Relaxed structures: Ba2Au3InGa4

One point defect at a time was put into Ba2Au3InGa4: Ga-on-Au antisite (4-fold site); Ga-on-Au antisite (5-fold site). The perfect cell has 30 atoms. Its lattice was held, and the atoms relaxed.

A neutral Ga-on-Au antisite (4-fold site) in Ba2Au3InGa4 (P-4m2), 30-atom cell, relaxed in r2SCAN:
{"group": "C222", "cell": {"a": 6.541, "b": 19.622, "c": 10.917}, "sites": [["Au", "4g", 0, 0.3352, 0], ["Au", "4k", 0.25, 0.25, 0.6212], ["Au", "8l", 0.2497, 0.084, 0.3828], ["Ba", "4k", 0.25, 0.25, 0.2539], ["Ba", "8l", 0.2499, 0.4167, 0.7429], ["Ga", "2a", 0, 0, 0], ["Ga", "2c", 0, 0.5, 0.5], ["Ga", "2d", 0, 0, 0.5], ["Ga", "4h", 0, 0.168, 0.5], ["Ga", "4h", 0, 0.3319, 0.5], ["Ga", "4k", 0.25, 0.25, 0.8615], ["Ga", "8l", 0.2475, 0.0826, 0.1427], ["In", "2b", 0, 0.5, 0], ["In", "4g", 0, 0.1665, 0]]}

A neutral Ga-on-Au antisite (4-fold site) in Ba2Au3InGa4 (P-4m2), 30-atom cell, relaxed in PBEsol:
{"group": "C222", "cell": {"a": 6.472, "b": 19.417, "c": 10.818}, "sites": [["Au", "4g", 0, 0.3347, 0], ["Au", "4k", 0.25, 0.25, 0.6216], ["Au", "8l", 0.2499, 0.0839, 0.382], ["Ba", "4k", 0.25, 0.25, 0.2545], ["Ba", "8l", 0.2496, 0.0832, 0.7429], ["Ga", "2a", 0, 0, 0], ["Ga", "2c", 0, 0.5, 0.5], ["Ga", "2d", 0, 0, 0.5], ["Ga", "4h", 0, 0.1678, 0.5], ["Ga", "4h", 0, 0.3321, 0.5], ["Ga", "4k", 0.25, 0.25, 0.8602], ["Ga", "8l", 0.2488, 0.0831, 0.1434], ["In", "2b", 0, 0.5, 0], ["In", "4g", 0, 0.1668, 0]]}

A neutral Ga-on-Au antisite (5-fold site) in Ba2Au3InGa4 (P-4m2), 30-atom cell, relaxed in r2SCAN:
30
Lattice="4.6249 -4.6249 0 4.6249 9.2498 0 0 0 10.9168" pbc="T T T"
In 2.396 -2.282 0.001
In 6.853 2.283 0.001
Ga 2.36 0.023 1.542
Ga 6.89 -0.023 1.542
Ga 6.937 4.625 1.495
Ba 4.625 6.937 2.685
Ba 4.599 -2.349 2.841
Ba 4.65 2.349 2.841
Au 6.937 4.625 4.15
Au 2.297 -0.016 4.169
Au 2.328 4.641 4.169
Ga 4.625 0 5.441
Ga 2.312 2.312 5.434
Ga 7.042 2.325 5.472
Ga 4.64 4.735 5.478
Ga 6.833 6.925 5.472
Ga 4.61 9.14 5.478
Au 4.587 -2.351 6.683
Au 4.663 2.351 6.683
Ga 4.625 6.937 6.934
Ba 2.317 0.004 8.091
Ba 6.933 -0.004 8.091
Ba 6.937 4.625 8.15
Ga 4.646 -2.293 9.329
Ga 4.604 2.293 9.329
Ga 4.625 6.937 9.538
Au 4.625 0 10.907
Au 0.046 0.067 10.907
In 2.312 2.312 10.908
Au 4.579 4.558 10.907

A neutral Ga-on-Au antisite (5-fold site) in Ba2Au3InGa4 (P-4m2), 30-atom cell, relaxed in PBEsol:
30
Lattice="4.5767 -4.5767 0 4.5767 9.1534 0 0 0 10.8182" pbc="T T T"
In 2.381 -2.259 0
In 6.773 2.259 0
Ga 2.331 0.022 1.539
Ga 6.822 -0.022 1.539
Ga 6.865 4.577 1.493
Ba 4.577 6.865 2.661
Ba 4.555 -2.32 2.817
Ba 4.599 2.32 2.817
Au 2.27 -0.019 4.125
Au 2.306 4.595 4.125
Au 6.865 4.577 4.099
Ga 4.577 0 5.391
Ga 2.288 2.288 5.385
Ga 6.96 2.304 5.424
Ga 4.595 4.679 5.428
Ga 6.77 6.85 5.424
Ga 4.559 9.051 5.428
Au 4.54 -2.325 6.632
Au 4.613 2.325 6.632
Ga 4.577 6.865 6.884
Ba 2.289 0.001 8.015
Ba 2.287 4.575 8.015
Ba 6.865 4.577 8.075
Ga 4.603 -2.266 9.228
Ga 4.551 2.266 9.228
Ga 4.577 6.865 9.454
Au 4.577 0 10.802
Au 0.039 0.067 10.811
In 2.288 2.288 10.809
Au 4.538 4.51 10.811
